Computed properties of Ba3WSe6 (Fm-3m)

This crystal was built from Ba3WO6 (Fm-3m) by replacing O by Se.

Structure relaxed by PBE in the program Quantum ESPRESSO. Relaxed separately: the machine-learned potential PET-MAD-S 1.6.

Computing times, on virtual CPUs of a shared server
Method | k-points | One run
PBE (Quantum ESPRESSO) | 5×5×5 | 2.2 min on 8 CPUs
PET-MAD-S 1.6 | n/a | 1.3 s on 1 CPU
One run is the wall time to compute the 10-atom cell from scratch, at fixed geometry with those k-points, plus any analysis of its bands, orbitals and charges, which differs between methods.

A machine-learned potential finds that this structure, once disturbed, distorts and gains at least 189 meV per atom. The density of states is a broadened average over interpolated bands, and can be 20% or more from the value at the Fermi level itself.

The crystal is cubic (Fm-3m). Its primitive cell in JSON:
{"lattice_angstrom": [[0.0, 5.5088, 5.5088], [5.5088, 0.0, 5.5088], [5.5088, 5.5088, 0.0]], "species": ["Se", "Se", "Se", "Se", "Se", "Se", "Ba", "Ba", "Ba", "W"], "fractional": [[0.7728, 0.2272, 0.7728], [0.2272, 0.7728, 0.7728], [0.7728, 0.2272, 0.2272], [0.2272, 0.2272, 0.7728], [0.2272, 0.7728, 0.2272], [0.7728, 0.7728, 0.2272], [0.75, 0.75, 0.75], [0.5, 0.5, 0.5], [0.25, 0.25, 0.25], [0.0, 0.0, 0.0]]}

Method | Formation energy (eV/atom) | Volume per atom (Å³) | Density of states at E_F (states/eV per atom)
PBE | −1.066 | 33.43 | 0.42
PET-MAD-S 1.6 | n/a | 32.76 | n/a

It has no band gap in PBE, and the states at the Fermi level are mainly Se p and W d.

At 0 K, PET-MAD-S 1.6 finds it unstable, with imaginary vibration at the zone centre (down to 76i cm⁻¹).